Relaxed structures: PbTe

In PbTe, one Te atom in 16 was replaced by P, Br or I. All runs used one cell of 32 atoms, in which the atoms and the lattice relaxed.

P substituting for Te in PbTe (Fm-3m), 1 in 16, relaxed in r2SCAN (VASP):
{"group": "R3m", "cell": {"a": 18.313, "c": 11.349}, "sites": [["P", "3a", 0, 0, 0.5016], ["Pb", "3a", 0, 0, 0.0018], ["Pb", "9b", 0.0733, 0.1467, 0.6435], ["Pb", "9b", 0.1626, 0.0813, 0.3343], ["Pb", "9b", 0.1667, 0.3335, 0.336], ["Pb", "18c", 0.0028, 0.2514, 0.995], ["Te", "9b", 0.0835, 0.1671, 0.1701], ["Te", "9b", 0.1664, 0.0832, 0.8366], ["Te", "9b", 0.1688, 0.3377, 0.8384], ["Te", "18c", 0, 0.2493, 0.504]]}

Br substituting for Te in PbTe (Fm-3m), 1 in 16, relaxed in r2SCAN (VASP):
{"group": "Im-3m", "cell": {"a": 13.077}, "sites": [["Br", "2a", 0, 0, 0], ["Pb", "8c", 0.25, 0.25, 0.25], ["Pb", "12d", 0, 0.25, 0.5], ["Pb", "12e", 0, 0, 0.2554], ["Te", "6b", 0, 0, 0.5], ["Te", "24h", 0, 0.2498, 0.2498]]}

Br substituting for Te in PbTe (Fm-3m), 1 in 16, relaxed in PBEsol (Quantum ESPRESSO):
{"group": "Im-3m", "cell": {"a": 12.872}, "sites": [["Br", "2a", 0, 0, 0], ["Pb", "8c", 0.25, 0.25, 0.25], ["Pb", "12d", 0, 0.25, 0.5], ["Pb", "12e", 0, 0, 0.2543], ["Te", "6b", 0, 0, 0.5], ["Te", "24h", 0, 0.2498, 0.2498]]}

I substituting for Te in PbTe (Fm-3m), 1 in 16, relaxed in r2SCAN (VASP):
{"group": "Im-3m", "cell": {"a": 13.114}, "sites": [["I", "2a", 0, 0, 0], ["Pb", "8c", 0.25, 0.25, 0.25], ["Pb", "12d", 0, 0.25, 0.5], ["Pb", "12e", 0, 0, 0.2599], ["Te", "6b", 0, 0, 0.5], ["Te", "24h", 0, 0.2498, 0.2498]]}

I substituting for Te in PbTe (Fm-3m), 1 in 16, relaxed in PBEsol (Quantum ESPRESSO):
{"group": "Im-3m", "cell": {"a": 12.907}, "sites": [["I", "2a", 0, 0, 0], ["Pb", "8c", 0.25, 0.25, 0.25], ["Pb", "12d", 0, 0.25, 0.5], ["Pb", "12e", 0, 0, 0.2587], ["Te", "6b", 0, 0, 0.5], ["Te", "24h", 0, 0.2498, 0.2498]]}

I substituting for Te in PbTe (Fm-3m), 1 in 16, relaxed in PBE (VASP):
{"group": "Im-3m", "cell": {"a": 13.161}, "sites": [["I", "2a", 0, 0, 0], ["Pb", "8c", 0.25, 0.25, 0.25], ["Pb", "12d", 0, 0.25, 0.5], ["Pb", "12e", 0, 0, 0.2595], ["Te", "6b", 0, 0, 0.5], ["Te", "24h", 0, 0.2498, 0.2498]]}
